Relaxed structures: ScHfRh2

In ScHfRh2, a fraction x of the Hf atoms was replaced by Al. Every composition used one cell of 12 atoms with 3 of these sites, and the atoms and the lattice relaxed.

ScHfRh2 (Fm-3m), relaxed in PBEsol (our DFT code):
{"group": "Fm-3m", "cell": {"a": 6.422}, "sites": [["Hf", "4b", 0, 0, 0.5], ["Rh", "8c", 0.25, 0.25, 0.25], ["Sc", "4a", 0, 0, 0]]}

ScHfRh2 (started in Fm-3m), relaxed in TM (VASP):
{"group": "Immm", "cell": {"a": 4.56, "b": 4.562, "c": 6.444}, "sites": [["Hf", "2c", 0, 0, 0.5], ["Rh", "4j", 0, 0.5, 0.2499], ["Sc", "2a", 0, 0, 0]]}

Sc3Hf2AlRh6 (Immm), relaxed in TM (VASP):
{"group": "Immm", "cell": {"a": 4.534, "b": 6.297, "c": 13.578}, "sites": [["Al", "2d", 0, 0.5, 0], ["Hf", "4j", 0, 0.5, 0.3325], ["Rh", "4h", 0, 0.2508, 0.5], ["Rh", "8l", 0, 0.251, 0.1656], ["Sc", "2a", 0, 0, 0], ["Sc", "4i", 0, 0, 0.339]]}

Sc3Hf2AlRh6 (Immm), relaxed in HSE06 (our DFT code):
{"group": "Immm", "cell": {"a": 4.542, "b": 6.303, "c": 13.598}, "sites": [["Al", "2d", 0, 0.5, 0], ["Hf", "4j", 0, 0.5, 0.332], ["Rh", "4h", 0, 0.2517, 0.5], ["Rh", "8l", 0, 0.2508, 0.1659], ["Sc", "2a", 0, 0, 0], ["Sc", "4i", 0, 0, 0.3406]]}

Sc3HfAl2Rh6 (Immm), relaxed in r2SCAN (our DFT code):
{"group": "Immm", "cell": {"a": 4.418, "b": 6.373, "c": 13.243}, "sites": [["Al", "4j", 0, 0.5, 0.3348], ["Hf", "2d", 0, 0.5, 0], ["Rh", "4h", 0, 0.2512, 0.5], ["Rh", "8l", 0, 0.2506, 0.166], ["Sc", "2a", 0, 0, 0], ["Sc", "4i", 0, 0, 0.3258]]}

ScAlRh2 (Immm), relaxed in PBEsol (our DFT code):
{"group": "Immm", "cell": {"a": 4.351, "b": 4.353, "c": 6.149}, "sites": [["Al", "2c", 0, 0, 0.5], ["Rh", "4j", 0, 0.5, 0.25], ["Sc", "2a", 0, 0, 0]]}

ScAlRh2 (Immm), relaxed in r2SCAN (our DFT code):
{"group": "Immm", "cell": {"a": 4.373, "b": 4.375, "c": 6.18}, "sites": [["Al", "2c", 0, 0, 0.5], ["Rh", "4j", 0, 0.5, 0.25], ["Sc", "2a", 0, 0, 0]]}

ScAlRh2 (Immm), relaxed in HSE06 (our DFT code):
{"group": "Immm", "cell": {"a": 4.363, "b": 4.365, "c": 6.167}, "sites": [["Al", "2c", 0, 0, 0.5], ["Rh", "4j", 0, 0.5, 0.25], ["Sc", "2a", 0, 0, 0]]}
